Relaxed structures: Ni7Li3

In Ni7Li3, every Ni atom was replaced by Pd or Pt. Each began in the structure of Ni7Li3, and the atoms and the lattice relaxed within its symmetry.

Pd7Li3 (C2/m), held on the lattice of Ni7Li3, relaxed in PBEsol (VASP):
{"group": "C2/m", "cell": {"a": 12.318, "b": 3.534, "c": 4.881, "beta": 98.59}, "sites": [["Li", "2c", 0, 0, 0.5], ["Li", "4i", 0.1878, 0, 0.1511], ["Pd", "2a", 0, 0, 0], ["Pd", "4i", 0.0841, 0.5, 0.3596], ["Pd", "4i", 0.1242, 0.5, 0.8784], ["Pd", "4i", 0.2097, 0, 0.6418]]}
